Relaxed structures: SnGeSi14

One point defect at a time was put into SnGeSi14: Si vacancy (site 11 of 14); Si interstitial. The perfect cell has 48 atoms. Its lattice was held, and the atoms relaxed.

SnGeSi14 (P1), relaxed in PBEsol:
48
Lattice="-5.842 3.3694 -0.0024 0.003 6.7441 0.0024 -0.0149 2.2388 -25.5232" pbc="T T T"
Si -1.961 3.363 -23.749
Si -3.907 6.734 -23.749
Si -0.011 6.736 -23.747
Si -5.854 5.609 -22.998
Si -1.959 5.611 -22.996
Si -3.905 8.982 -22.996
Si -0.012 2.241 -20.643
Si -1.958 5.612 -20.643
Si -3.904 8.983 -20.643
Si -3.906 4.487 -19.892
Si -0.01 4.489 -19.889
Si -1.956 7.86 -19.889
Si -3.905 4.488 -17.538
Si -0.009 4.49 -17.536
Si -1.955 7.861 -17.536
Si -1.957 3.365 -16.782
Si -3.903 6.736 -16.782
Si -0.007 6.738 -16.779
Si -1.956 3.366 -14.427
Si -3.902 6.738 -14.427
Si -0.006 6.739 -14.425
Si -0.008 2.243 -13.668
Si -1.954 5.615 -13.668
Si -3.9 8.986 -13.668
Si -0.007 2.244 -11.319
Si -1.953 5.615 -11.319
Si -3.899 8.986 -11.319
Ge -3.901 4.49 -10.508
Ge -0.005 4.492 -10.506
Ge -1.951 7.863 -10.506
Si -3.899 4.491 -8.105
Si -0.004 4.493 -8.103
Si -1.95 7.864 -8.103
Si -1.952 3.368 -7.345
Si -3.898 6.74 -7.345
Si -0.002 6.741 -7.342
Si -1.95 3.369 -5.009
Si -3.896 6.74 -5.009
Si -0.001 6.742 -5.006
Sn -0.002 2.246 -3.916
Sn -1.948 5.617 -3.916
Sn -3.895 8.989 -3.916
Si -5.841 5.617 -1.334
Si -1.945 5.619 -1.331
Si -3.891 8.99 -1.331
Si -3.893 4.494 -0.581
Si -5.839 7.865 -0.581
Si -1.943 7.867 -0.579

SnGeSi14 (started in P1), relaxed in r2SCAN:
{"group": "Cm", "cell": {"a": 6.766, "b": 3.905, "c": 25.661, "beta": 95.06}, "sites": [["Ge", "2a", 0.0297, 0.5, 0.5889], ["Si", "2a", 0.0329, 0, 0.0986], ["Si", "2a", 0.061, 0.5, 0.683], ["Si", "2a", 0.0636, 0, 0.1909], ["Si", "2a", 0.1551, 0, 0.4652], ["Si", "2a", 0.1588, 0.5, 0.9764], ["Si", "2a", 0.1858, 0, 0.5572], ["Si", "2a", 0.1896, 0.5, 0.0687], ["Si", "2a", 0.281, 0.5, 0.343], ["Si", "2a", 0.3118, 0.5, 0.4353], ["Si", "2a", 0.3155, 0, 0.9467], ["Si", "2a", 0.4042, 0.5, 0.7126], ["Si", "2a", 0.4069, 0, 0.2208], ["Si", "2a", 0.4347, 0.5, 0.8041], ["Si", "2a", 0.4377, 0, 0.3131], ["Sn", "2a", 0.2818, 0, 0.8454]]}

A neutral Si vacancy (site 11 of 14) in SnGeSi14 (P1), 48-atom cell, relaxed in PBEsol:
47
Lattice="-5.842 3.3694 -0.0024 0.003 6.7441 0.0024 -0.0149 2.2388 -25.5232" pbc="T T T"
Si -1.961 3.542 -23.524
Si -3.752 6.644 -23.524
Si -0.166 6.646 -23.52
Si -0.013 2.24 -23.016
Si -3.905 8.982 -23.016
Si -1.957 5.613 -21.681
Si -5.853 5.611 -20.705
Si -3.904 8.984 -20.703
Si -3.782 4.559 -20.166
Si -0.133 4.561 -20.163
Si -1.956 7.718 -20.163
Si -3.854 4.517 -17.773
Si -0.058 4.519 -17.771
Si -1.955 7.804 -17.771
Si -1.956 3.338 -16.969
Si -3.926 6.751 -16.971
Si -5.825 10.122 -16.971
Si -1.955 3.351 -14.579
Si -3.915 6.745 -14.581
Si -5.834 10.116 -14.581
Si -5.849 5.612 -13.773
Si -1.954 5.616 -13.81
Si -3.901 8.985 -13.771
Si -5.847 5.613 -11.395
Si -1.953 5.617 -11.417
Si -3.9 8.985 -11.393
Ge -3.895 4.491 -10.556
Ge -0.011 4.493 -10.554
Ge -1.951 7.862 -10.554
Si -3.894 4.49 -8.117
Si -0.01 4.492 -8.114
Si -1.95 7.866 -8.114
Si -1.952 3.366 -7.304
Si -3.899 6.74 -7.333
Si -0.001 6.741 -7.331
Si -3.898 6.741 -4.969
Si -5.841 10.112 -4.969
Si -1.951 3.367 -4.925
Sn -5.828 5.606 -3.823
Sn -1.949 5.636 -3.824
Sn -3.911 8.979 -3.82
Si -5.817 5.602 -1.195
Si -1.946 5.648 -1.194
Si -3.919 8.975 -1.192
Si -1.948 1.183 -0.394
Si -3.842 4.464 -0.394
Si -0.052 4.465 -0.391

A neutral Si vacancy (site 11 of 14) in SnGeSi14 (P1), 48-atom cell, relaxed in r2SCAN:
47
Lattice="-5.8585 3.3817 -0.0006 0.0007 6.7645 0.0006 -0.0039 2.2525 -25.5602" pbc="T T T"
Si -1.956 3.492 -23.667
Si -3.81 6.702 -23.662
Si -0.101 6.703 -23.66
Si -0.004 2.251 -23.078
Si -3.907 9.015 -23.078
Si -1.954 5.642 -21.186
Si -0.003 2.257 -20.752
Si -3.908 9.02 -20.752
Si -3.856 4.541 -20.115
Si -0.055 4.542 -20.115
Si -1.955 7.833 -20.112
Si -3.877 4.528 -17.729
Si -0.034 4.529 -17.729
Si -1.955 7.856 -17.727
Si -1.955 3.366 -16.944
Si -3.923 6.773 -16.945
Si -5.846 10.155 -16.945
Si -1.955 3.373 -14.562
Si -3.916 6.769 -14.563
Si -5.852 10.151 -14.563
Si -0.002 2.254 -13.77
Si -1.955 5.638 -13.793
Si -3.908 9.018 -13.77
Si -0.001 2.254 -11.399
Si -1.954 5.637 -11.413
Si -3.907 9.018 -11.399
Ge -3.905 4.509 -10.573
Ge -0.004 4.509 -10.573
Ge -1.954 7.89 -10.573
Si -3.904 4.508 -8.145
Si -0.004 4.508 -8.144
Si -1.954 7.89 -8.144
Si -1.954 3.379 -7.356
Si -3.907 6.763 -7.367
Si 0 6.763 -7.367
Si -1.954 3.378 -4.991
Si -3.907 6.763 -5.01
Si 0 6.763 -5.009
Sn -5.852 5.63 -3.891
Sn -1.953 5.643 -3.893
Sn -3.914 9.013 -3.89
Si -5.844 5.625 -1.269
Si -1.953 5.649 -1.27
Si -3.921 9.007 -1.268
Si -3.87 4.485 -0.48
Si -0.037 4.485 -0.479
Si -1.953 7.928 -0.483
